Ti2TaMo2 (R-3m)

The starting structure is a calculated one from the Alexandria database (agm003400347).

How was it computed?
We optimised the atoms and lattice with plane-wave r2SCAN in our DFT code, keeping the symmetry. We then ran the hybrid HSE06 (our DFT code) and the hybrid HISS+SOC (our DFT code) on the result. For comparison we relaxed it with PBEsol (VASP).

Computing times, on virtual CPUs of a shared AMD EPYC server
Method | k-points | One run
r2SCAN (our DFT code) | 10×10×10 | 46 s on 1 CPU
r2SCAN (GPAW) | 10×10×10 | not given
PBEsol (VASP) | 10×10×10 | not given
SCAN+rVV10 (VASP) | 10×10×10 | not given
r2SCAN+SOC (our DFT code) | 10×10×10 | 62 s on 2 CPUs
HSE06 (our DFT code) | 10×10×10 | 38 s on 8 CPUs
HISS+SOC (our DFT code) | 10×10×10 | 3.7 min on 16 CPUs
One run is the wall time to compute the 5-atom cell from scratch, at fixed geometry with those k-points, plus any analysis of its bands, orbitals and charges, which differs between methods.

HSE06 tends to make a metal's bands too wide and its moments too large, so a GGA is often nearer to measurement. HISS+SOC tends to make a metal's bands too wide and its moments too large, so a GGA is often nearer to measurement. HISS is a doubly range-separated hybrid on PBE, with exact exchange only at middle range. The density of states is a broadened average over interpolated bands, and can be 20% or more from the value at the Fermi level itself.

What does the calculation predict?
Formation energy (eV/atom): r2SCAN gives −0.143, PBEsol gives −0.142
Volume per atom (Å³): r2SCAN gives 16.41, PBEsol gives 15.97
Density of states at E_F (states/eV per atom): r2SCAN gives 1.10, HSE06 gives 0.77, PBEsol gives 1.16, HISS+SOC gives 0.67
Highest phonon at Γ (cm⁻¹): PBEsol gives 255

It has no band gap in r2SCAN, and the states at the Fermi level are mainly Ti d and Mo d. It has none in HSE06 or HISS+SOC either.

What is known of its stability?
At 0 K, PBEsol finds no imaginary vibration at the zone centre.

Where are the atoms?
data_Ti2TaMo2
_symmetry_space_group_name_H-M 'R-3m'
_symmetry_Int_Tables_number 166
_cell_length_a 4.507
_cell_length_b 4.507
_cell_length_c 13.995
_cell_angle_alpha 90
_cell_angle_beta 90
_cell_angle_gamma 120
loop_
_atom_site_label
_atom_site_fract_x
_atom_site_fract_y
_atom_site_fract_z
Ti1 0 0 0.2105
Mo1 0 0 0.4069
Ta1 0 0 0